Crystal record: MoW4Ge3Si7 (Cm)

MoW4Ge3Si7 was derived from NbW4Ge3Si7 (Cm; itself made from WSi2 by substitution) by replacing Nb by Mo.

PBEsol: plane-wave DFT, gave the structure
PET-OMat-S: machine-learned potential, relaxed for itself

Computing times, on virtual CPUs of a shared Intel Xeon (Granite Rapids) server
Method | k-points | One run
PBEsol | 7×6×6 | 5.5 min on 1 CPU
r2SCAN+SOC | 7×6×6 | 10 min on 4 CPUs
PET-OMat-S | n/a | under 1 s on 1 CPU
One run is the wall time to compute the 15-atom cell from scratch, at fixed geometry with those k-points, plus any analysis of its bands, orbitals and charges, which differs between methods.

The density of states is a broadened average over interpolated bands, and can be 20% or more from the value at the Fermi level itself.

Formation energy (eV/atom): PBEsol gives −0.342, PET-OMat-S gives −0.222
Volume per atom (Å³): PBEsol gives 13.80, PET-OMat-S gives 14.16
Bulk modulus (GPa): PET-OMat-S gives 197
Density of states within 0.4 eV of E_F (states/eV per atom): PBEsol gives 0.16

It has no band gap in PBEsol.

At 0 K, PET-OMat-S finds no imaginary vibration in a supercell of 60 atoms.

The crystal is monoclinic (Cm). Its primitive cell in fractional coordinates:
a, b, c = 4.572, 4.573, 10.226 Å; α, β, γ = 102.92°, 96.41°, 90°
Si 0.5341 0.0681 0.1363
Si 0.0568 0.1324 0.2648
Si 0.1424 0.2678 0.5356
Si 0.6633 0.333 0.6659
Si 0.7405 0.4673 0.9345
Si 0.2645 0.5311 0.0622
Si 0.9372 0.8675 0.735
Ge 0.3331 0.6652 0.3304
Ge 0.8656 0.7349 0.4698
Ge 0.4674 0.9334 0.8669
Mo 0.4017 0.8013 0.6026
W 0.0019 0.0014 0.0027
W 0.5997 0.2002 0.4003
W 0.1946 0.3992 0.7983
W 0.797 0.5973 0.1947